Relaxed structures: K2NaAg3C6N6

One point defect at a time was put into K2NaAg3C6N6: K interstitial; Ag interstitial; H interstitial. The perfect cell has 54 atoms. Its lattice was held, and the atoms relaxed.

K2NaAg3C6N6 (P-31m), relaxed in PBEsol:
{"group": "P-31m", "cell": {"a": 6.85, "c": 8.656}, "sites": [["Ag", "3g", 0, 0.5, 0.5], ["C", "6k", 0, 0.3674, 0.292], ["K", "2c", "1/3", "2/3", 0], ["N", "6k", 0, 0.2976, 0.1687], ["Na", "1a", 0, 0, 0]]}

A neutral K interstitial in K2NaAg3C6N6 (P-31m), 54-atom cell, relaxed in PBEsol:
{"group": "R-3m", "cell": {"a": 11.864, "c": 25.968}, "sites": [["Ag", "9e", 0, 0.5, 0], ["Ag", "18h", 0.0286, 0.5143, 0.3323], ["C", "18h", 0.0752, 0.5376, 0.7337], ["C", "18h", 0.088, 0.544, 0.0693], ["C", "18h", 0.1039, 0.5519, 0.4039], ["K", "3a", 0, 0, 0], ["K", "18g", 0, 0.3333, 0.5], ["N", "18h", 0.0974, 0.1948, 0.7802], ["N", "18h", 0.0985, 0.197, 0.1051], ["N", "18h", 0.0999, 0.1997, 0.444], ["Na", "3b", 0, 0, 0.5], ["Na", "6c", 0, 0, 0.1634]]}

A neutral K interstitial in K2NaAg3C6N6 (P-31m), 54-atom cell, relaxed in r2SCAN:
{"group": "R-3m", "cell": {"a": 11.917, "c": 26.063}, "sites": [["Ag", "9e", 0, 0.5, 0], ["Ag", "18h", 0.0281, 0.514, 0.3322], ["C", "18h", 0.0774, 0.5387, 0.7343], ["C", "18h", 0.0897, 0.5449, 0.0698], ["C", "18h", 0.1047, 0.5523, 0.4044], ["K", "3a", 0, 0, 0], ["K", "18g", 0, 0.3331, 0.5], ["N", "18h", 0.0968, 0.1935, 0.7801], ["N", "18h", 0.0975, 0.1949, 0.1053], ["N", "18h", 0.0987, 0.1975, 0.4439], ["Na", "3b", 0, 0, 0.5], ["Na", "6c", 0, 0, 0.1636]]}

A neutral Ag interstitial in K2NaAg3C6N6 (P-31m), 54-atom cell, relaxed in PBEsol:
55
Lattice="6.8498 0 8.6559 -3.4249 5.9321 8.6559 -3.4249 -5.9321 8.6559" pbc="T T T"
Na -0.061 0.032 0.297
C -2.419 0.032 6.161
C 4.365 0.032 6.27
N 1.057 -1.763 7.204
N -1.987 0.032 7.25
N 1.057 1.827 7.204
N -2.515 -4.211 7.322
N -2.515 4.275 7.322
N 4.815 0.032 7.35
K -3.389 -1.961 8.678
K 3.402 -1.97 8.741
Na 0.053 0.032 8.666
K -3.389 2.025 8.678
N -0.944 -1.761 10.115
N -0.944 1.825 10.115
N 2.064 0.032 10.19
C -4.139 0.032 11.09
C 2.14 -3.831 11.216
C -1.132 -2.145 11.204
C 2.581 0.032 11.24
C -1.132 2.209 11.204
Ag -3.13 0.032 12.843
Ag 1.657 -3.079 13.025
Ag 4.692 -3.085 13.02
Ag -1.512 -2.908 13.029
Ag 3.555 0.032 13.009
Ag -1.512 2.973 13.029
Ag 1.657 3.143 13.025
Ag 4.692 3.149 13.02
Ag 0.086 -5.9 13.093
C -2.344 0.032 14.696
C 4.389 -3.959 14.827
C -2.067 -3.689 14.808
C 1.235 -2.238 14.815
C 1.235 2.302 14.815
C -2.067 3.754 14.808
C 4.389 4.023 14.827
N -2.002 0.032 15.816
N 1.034 -1.774 15.871
N 1.034 1.838 15.871
K -3.436 -1.908 17.286
Na 0.045 0.032 17.299
K -3.436 1.972 17.286
K -0.023 -3.898 17.397
N 2.115 0.032 18.735
N -1.043 -1.672 18.786
N -1.043 1.736 18.786
N 2.344 -4.043 18.942
N -4.757 0.032 18.889
N 2.344 4.108 18.942
C 1.949 -3.594 19.949
C -1.285 -2.037 19.872
C 1.949 3.658 19.949
C -4.264 0.032 19.951
Ag 0.991 0.032 22.132
